Relaxed structures: GeSb2Se4

A uniaxial stress strained a sheet of GeSb2Se4 in its plane, at right angles to a shortest lattice vector. Positive strain is tensile. The atoms and the rest of the lattice relaxed, so that the only stress is the imposed one.

A sheet of GeSb2Se4, -2% uniaxial strain in its plane, at right angles to a shortest lattice vector, relaxed in rev-vdW-DF2 (VASP):
7
Lattice="0 4.0127 0 -3.3844 -2.0063 0 0 0 23.4133" pbc="T T F"
Se -3.316 2.006 6.4
Ge -2.193 0 7.7
Se -1.106 2.006 9.914
Sb -3.38 2.006 11.546
Se -2.282 0 13.466
Sb -1.188 2.006 15.399
Se -0.073 0 16.997

A sheet of GeSb2Se4, -1% uniaxial strain in its plane, at right angles to a shortest lattice vector, relaxed in rev-vdW-DF2 (VASP):
7
Lattice="0 4 0 -3.419 -2 0 0 0 23.4133" pbc="T T F"
Se -3.385 2 6.418
Ge -2.247 0 7.713
Se -1.129 2 9.918
Sb -3.417 2 11.545
Se -2.292 0 13.46
Sb -1.17 2 15.388
Se -0.037 0 16.98

A sheet of GeSb2Se4, +1% uniaxial strain in its plane, at right angles to a shortest lattice vector, relaxed in rev-vdW-DF2 (VASP):
7
Lattice="0 3.9777 0 -3.4881 -1.9889 0 0 0 23.4133" pbc="T T F"
Se -0.033 0 6.454
Ge -2.358 0 7.735
Se -1.172 1.989 9.934
Sb -0.001 0 11.547
Se -2.313 0 13.448
Sb -1.133 1.989 15.364
Se -3.454 1.989 16.942

A sheet of GeSb2Se4, +2% uniaxial strain in its plane, at right angles to a shortest lattice vector, relaxed in rev-vdW-DF2 (VASP):
7
Lattice="0 3.9693 0 -3.5226 -1.9847 0 0 0 23.4133" pbc="T T F"
Se -0.061 0 6.476
Ge -2.41 0 7.749
Se -1.192 1.985 9.945
Sb -0.005 0 11.549
Se -2.325 0 13.438
Sb -1.117 1.985 15.349
Se -3.458 1.985 16.917

A sheet of GeSb2Se4, +2% uniaxial strain in its plane, at right angles to a shortest lattice vector, other dimensions held, relaxed in rev-vdW-DF2 (VASP):
7
Lattice="0 3.9878 0 -3.5226 -1.9939 0 0 0 23.4133" pbc="T T F"
Se -0.051 0 6.488
Ge -2.4 0 7.757
Se -1.188 1.994 9.949
Sb -0.004 0 11.549
Se -2.329 0 13.434
Sb -1.127 1.994 15.341
Se -3.469 1.994 16.905
